Relaxed structures: ZrTi4N5

A uniaxial stress strained ZrTi4N5 along [100]. Positive strain is tensile. Indices refer to the conventional cell of the ordered crystal (I4/m). On the cubic axes of the simpler crystal in which Ti and Zr aren't told apart, [100] is of the type <310>. The atoms and the rest of the lattice relaxed, so that the only stress is the imposed one.

ZrTi4N5 (I4/m), -2.4% uniaxial strain along [100], relaxed in PBE (VASP):
{"group": "C2/m", "cell": {"a": 9.561, "b": 4.363, "c": 6.677, "beta": 133.94}, "sites": [["N", "2b", 0, 0.5, 0], ["N", "4i", 0.1032, 0, 0.4115], ["N", "4i", 0.1925, 0.5, 0.7947], ["Ti", "4i", 0.098, 0.5, 0.401], ["Ti", "4i", 0.1976, 0, 0.796], ["Zr", "2a", 0, 0, 0]]}

ZrTi4N5 (I4/m), -1.2% uniaxial strain along [100], relaxed in PBE (VASP):
{"group": "C2/m", "cell": {"a": 9.619, "b": 4.355, "c": 6.759, "beta": 134.49}, "sites": [["N", "2b", 0, 0.5, 0], ["N", "4i", 0.1029, 0, 0.4108], ["N", "4i", 0.1925, 0.5, 0.7948], ["Ti", "4i", 0.0978, 0.5, 0.401], ["Ti", "4i", 0.1971, 0, 0.7952], ["Zr", "2a", 0, 0, 0]]}

ZrTi4N5 (I4/m), +1.2% uniaxial strain along [100], relaxed in PBE (VASP):
{"group": "C2/m", "cell": {"a": 9.711, "b": 4.338, "c": 6.822, "beta": 134.53}, "sites": [["N", "2b", 0, 0.5, 0], ["N", "4i", 0.1028, 0, 0.4104], ["N", "4i", 0.1929, 0.5, 0.7952], ["Ti", "4i", 0.097, 0.5, 0.4009], ["Ti", "4i", 0.1965, 0, 0.7941], ["Zr", "2a", 0, 0, 0]]}

ZrTi4N5 (I4/m), +2.4% uniaxial strain along [100], relaxed in PBE (VASP):
{"group": "C2/m", "cell": {"a": 9.753, "b": 4.329, "c": 6.804, "beta": 134.09}, "sites": [["N", "2b", 0, 0.5, 0], ["N", "4i", 0.103, 0, 0.4107], ["N", "4i", 0.1935, 0.5, 0.7955], ["Ti", "4i", 0.0961, 0.5, 0.4006], ["Ti", "4i", 0.1964, 0, 0.7939], ["Zr", "2a", 0, 0, 0]]}

ZrTi4N5 (I4/m), +2.4% uniaxial strain along [100], other dimensions held, relaxed in PBE (VASP):
{"group": "C2/m", "cell": {"a": 9.791, "b": 4.347, "c": 6.841, "beta": 134.32}, "sites": [["N", "2b", 0, 0.5, 0], ["N", "4i", 0.1027, 0, 0.7951], ["N", "4i", 0.1935, 0.5, 0.5916], ["Ti", "4i", 0.0957, 0.5, 0.791], ["Ti", "4i", 0.1964, 0, 0.5992], ["Zr", "2a", 0, 0, 0]]}
